Relaxed structures: AuGaSeTe

Biaxial strain was applied to AuGaSeTe in the (0001) plane. Positive strain is tensile. Indices refer to the conventional cell of the ordered crystal (R3m). The atoms and the rest of the lattice relaxed, so that the only stress is the imposed one.

AuGaSeTe (R3m), relaxed in PBEsol (Quantum ESPRESSO) (doubtful):
{"group": "R3m", "cell": {"a": 4.295, "c": 20.391}, "sites": [["Au", "3a", 0, 0, 0.9826], ["Ga", "3a", 0, 0, 0.5131], ["Se", "3a", 0, 0, 0.6299], ["Te", "3a", 0, 0, 0.1244]]}

AuGaSeTe (R3m), -0.5% biaxial strain in the (0001) plane, relaxed in PBEsol (Quantum ESPRESSO) (doubtful):
{"group": "R3m", "cell": {"a": 4.274, "c": 20.462}, "sites": [["Au", "3a", 0, 0, 0.0169], ["Ga", "3a", 0, 0, 0.4868], ["Se", "3a", 0, 0, 0.3704], ["Te", "3a", 0, 0, 0.8758]]}

AuGaSeTe (R3m), +0.5% biaxial strain in the (0001) plane, relaxed in PBEsol (Quantum ESPRESSO) (doubtful):
{"group": "R3m", "cell": {"a": 4.316, "c": 20.313}, "sites": [["Au", "3a", 0, 0, 0.0177], ["Ga", "3a", 0, 0, 0.4871], ["Se", "3a", 0, 0, 0.3699], ["Te", "3a", 0, 0, 0.8754]]}

AuGaSeTe (R3m), +1% biaxial strain in the (0001) plane, relaxed in PBEsol (Quantum ESPRESSO) (doubtful):
{"group": "R3m", "cell": {"a": 4.338, "c": 20.249}, "sites": [["Au", "3a", 0, 0, 0.0182], ["Ga", "3a", 0, 0, 0.4871], ["Se", "3a", 0, 0, 0.3695], ["Te", "3a", 0, 0, 0.8751]]}

AuGaSeTe (R3m), +1% biaxial strain in the (0001) plane, other dimensions held, relaxed in PBEsol (Quantum ESPRESSO) (doubtful):
{"group": "R3m", "cell": {"a": 4.338, "c": 20.389}, "sites": [["Au", "3a", 0, 0, 0.0181], ["Ga", "3a", 0, 0, 0.4869], ["Se", "3a", 0, 0, 0.3698], ["Te", "3a", 0, 0, 0.8751]]}
